Relaxed structures: Sn2Se3Te

Sheets with different numbers of (001) layers were taken from layered Sn2Se3Te, stacked as in the bulk. Indices refer to the conventional cell of the ordered crystal (Pmn21). On the hexagonal axes of the simpler crystal in which Se and Te aren't told apart, (001) is of the type {0001}. Each sheet stands free in vacuum, and its atoms and in-plane lattice relaxed.

Sn2Se3Te (Pmn21), relaxed in r2SCAN+D3(BJ) (our DFT code):
{"group": "Pmn2_1", "cell": {"a": 3.913, "b": 6.742, "c": 12.662}, "sites": [["Se", "2a", 0, 0.0804, 0.6223], ["Se", "2a", 0, 0.4154, 0.1222], ["Se", "2a", 0, 0.7518, 0.8773], ["Sn", "2a", 0, 0.0821, 0.9985], ["Sn", "2a", 0, 0.413, 0.4997], ["Te", "2a", 0, 0.7479, 0.3568]]}

Sn2Se3Te (Pmn21), relaxed in rVV10 (our DFT code) (doubtful: it relaxed to a cell whose proportions differ from the given one's by over 8%):
{"group": "Pmn2_1", "cell": {"a": 4.046, "b": 6.96, "c": 12.05}, "sites": [["Se", "2a", 0, 0.0786, 0.6326], ["Se", "2a", 0, 0.4134, 0.1326], ["Se", "2a", 0, 0.7507, 0.8676], ["Sn", "2a", 0, 0.0808, 0.9982], ["Sn", "2a", 0, 0.4123, 0.5011], ["Te", "2a", 0, 0.7453, 0.3446]]}

Sn2Se3Te (Pmn21), relaxed in BEEF-vdW (VASP):
{"group": "Pmn2_1", "cell": {"a": 3.972, "b": 6.894, "c": 13.355}, "sites": [["Se", "2a", 0, 0.0826, 0.619], ["Se", "2a", 0, 0.4169, 0.1176], ["Se", "2a", 0, 0.7532, 0.8813], ["Sn", "2a", 0, 0.0809, 0.9997], ["Sn", "2a", 0, 0.4133, 0.4988], ["Te", "2a", 0, 0.7481, 0.3605]]}

Sn2Se3Te (Pmn21), relaxed in r2SCAN+D3(BJ)-ATM (our DFT code):
{"group": "Pmn2_1", "cell": {"a": 3.917, "b": 6.747, "c": 12.758}, "sites": [["Se", "2a", 0, 0.0806, 0.6214], ["Se", "2a", 0, 0.4157, 0.1212], ["Se", "2a", 0, 0.7521, 0.8782], ["Sn", "2a", 0, 0.0822, 0.9985], ["Sn", "2a", 0, 0.4129, 0.4996], ["Te", "2a", 0, 0.748, 0.3578]]}

Sn2Se3Te (Pmn21), relaxed in HSE06+D3(BJ) (our DFT code):
{"group": "Pmn2_1", "cell": {"a": 3.858, "b": 6.668, "c": 12.061}, "sites": [["Se", "2a", 0, 0.079, 0.6276], ["Se", "2a", 0, 0.4139, 0.1279], ["Se", "2a", 0, 0.7507, 0.872], ["Sn", "2a", 0, 0.0821, 0.9979], ["Sn", "2a", 0, 0.4132, 0.5007], ["Te", "2a", 0, 0.746, 0.3506]]}

A sheet of Sn2Se3Te (Pmn21), 1 layer, relaxed in r2SCAN+D3(BJ) (our DFT code):
6
Lattice="6.7267 0 0 0 3.9044 0 0 0 16.4752" pbc="T T F"
Se 0.543 1.952 6.54
Se 3.91 0 6.556
Sn 6.164 0 8.103
Sn 2.767 1.952 8.109
Se 1.65 0 9.652
Te 5.034 1.952 9.913

A sheet of Sn2Se3Te (Pmn21), 1 layer, relaxed in rVV10 (our DFT code):
6
Lattice="6.8757 0 0 0 3.9349 0 0 0 16.4752" pbc="T T F"
Se 3.98 0 6.518
Se 0.582 1.967 6.467
Sn 6.323 0 8.053
Sn 2.834 1.967 8.133
Se 1.662 0 9.707
Te 5.132 1.967 9.995

A sheet of Sn2Se3Te (Pmn21), 1 layer, relaxed in BEEF-vdW (VASP):
6
Lattice="6.8571 0 0 0 3.9821 0 0 0 16.4752" pbc="T T F"
Se 3.985 0 6.528
Se 0.555 1.991 6.513
Sn 6.284 0 8.101
Sn 2.821 1.991 8.111
Se 1.679 0 9.679
Te 5.133 1.991 9.941

A sheet of Sn2Se3Te (Pmn21), 1 layer, relaxed in r2SCAN+D3(BJ)-ATM (our DFT code):
6
Lattice="6.7269 0 0 0 3.9058 0 0 0 16.4752" pbc="T T F"
Se 0.544 1.953 6.54
Se 3.909 0 6.557
Sn 6.165 0 8.101
Sn 2.767 1.953 8.111
Se 1.648 0 9.651
Te 5.036 1.953 9.912

A sheet of Sn2Se3Te (Pmn21), 1 layer, relaxed in HSE06+D3(BJ) (our DFT code):
6
Lattice="6.6433 0 0 0 3.8537 0 0 0 16.4752" pbc="T T F"
Se 0.54 1.927 6.543
Se 3.858 0 6.563
Sn 6.087 0 8.095
Sn 2.734 1.927 8.116
Se 1.625 0 9.651
Te 4.976 1.927 9.904

A sheet of Sn2Se3Te (Pmn21), 2 layers, relaxed in r2SCAN+D3(BJ) (our DFT code):
12
Lattice="6.735 0 0 0 3.9085 0 0 0 22.4893" pbc="T T F"
Se 3.911 0 6.4
Se 0.551 1.954 6.382
Sn 6.175 0 7.936
Sn 2.77 1.954 7.954
Se 1.652 0 9.5
Te 5.041 1.954 9.745
Se 6.205 0 12.72
Se 2.803 1.954 12.721
Sn 3.962 0 14.27
Sn 0.563 1.954 14.291
Se 5.073 1.954 15.819
Te 1.705 0 16.093

A sheet of Sn2Se3Te (Pmn21), 2 layers, relaxed in rVV10 (our DFT code):
12
Lattice="6.9279 0 0 0 3.9621 0 0 0 22.4893" pbc="T T F"
Se 4.033 0 6.442
Se 0.59 1.981 6.4
Sn 6.385 0 7.978
Sn 2.862 1.981 8.051
Se 1.69 0 9.644
Te 5.175 1.981 9.921
Se 6.379 0 12.575
Se 2.86 1.981 12.586
Sn 4.062 0 14.176
Sn 0.561 1.981 14.213
Se 5.203 1.981 15.77
Te 1.767 0 16.073

A sheet of Sn2Se3Te (Pmn21), 2 layers, relaxed in BEEF-vdW (VASP):
12
Lattice="6.8688 0 0 0 3.9867 0 0 0 22.4893" pbc="T T F"
Se 4.003 0 6.175
Se 0.57 1.993 6.159
Sn 6.308 0 7.743
Sn 2.837 1.993 7.757
Se 1.693 0 9.325
Te 5.152 1.993 9.584
Se 6.305 0 12.883
Se 2.861 1.993 12.893
Sn 4.03 0 14.475
Sn 0.563 1.993 14.478
Se 5.169 1.993 16.046
Te 1.721 0 16.313

A sheet of Sn2Se3Te (Pmn21), 2 layers, relaxed in r2SCAN+D3(BJ)-ATM (our DFT code):
12
Lattice="6.7382 0 0 0 3.9118 0 0 0 22.4893" pbc="T T F"
Se 3.92 0 6.382
Se 0.556 1.956 6.365
Sn 6.184 0 7.918
Sn 2.778 1.956 7.936
Se 1.658 0 9.48
Te 5.05 1.956 9.726
Se 6.2 0 12.738
Se 2.801 1.956 12.74
Sn 3.958 0 14.289
Sn 0.557 1.956 14.308
Se 5.07 1.956 15.837
Te 1.698 0 16.11

A sheet of Sn2Se3Te (Pmn21), 2 layers, relaxed in HSE06+D3(BJ) (our DFT code):
12
Lattice="6.6541 0 0 0 3.8578 0 0 0 22.4893" pbc="T T F"
Se 0.553 1.929 6.533
Se 3.867 0 6.553
Sn 6.107 0 8.076
Sn 2.744 1.929 8.104
Se 1.637 0 9.644
Te 4.988 1.929 9.876
Se 6.13 0 12.585
Se 2.757 1.929 12.582
Sn 3.906 0 14.119
Sn 0.551 1.929 14.151
Se 5.001 1.929 15.667
Te 1.684 0 15.94
